TlCu3O2 (R-3m)

This crystal was derived from InCu3O2 (R-3m; itself made from Cu2O by substitution) by replacing In by Tl.

PBEsol: plane-wave DFT (GPAW), gave the structure
SevenNet-l3i5: machine-learned potential, relaxed for itself

Computing times, on virtual CPUs of a shared server
Method | k-points | One run
PBEsol (GPAW) | 9×9×9 | 3.7 min on 2 CPUs
r2SCAN (VASP) | 9×9×9 | not given
SevenNet-l3i5 | n/a | under 1 s on 1 CPU
One run is the wall time to compute the 6-atom cell from scratch, at fixed geometry with those k-points, plus any analysis of its bands, orbitals and charges, which differs between methods.

{"space_group": "R-3m (No. 166, hexagonal axes)", "abc_angstrom": [5.824, 5.824, 10.038], "angles": [90, 90, 120], "sites": [["O", "6c", 0, 0, 0.2602], ["Cu", "9e", 0, 0.5, 0], ["Tl", "3a", 0, 0, 0]]}

Property | Method and value
Formation energy (eV/atom) | PBEsol gives −0.394, SevenNet-l3i5 gives −0.474
Volume per atom (Å³) | PBEsol gives 16.38, SevenNet-l3i5 gives 16.48
Bulk modulus (GPa) | SevenNet-l3i5 gives 53
Highest TO phonon at Γ (cm⁻¹) | PBEsol gives 638, SevenNet-l3i5 gives 551

It has no band gap in PBEsol. In VASP, PBEsol gives a formation energy of −0.445 eV/atom. Local-orbital PBE in the program SIESTA disagrees on the band gap, giving 0.34 eV.

At 0 K, PBEsol finds no imaginary vibration at the zone centre, though SevenNet-l3i5 finds a vibration that is very soft or unstable.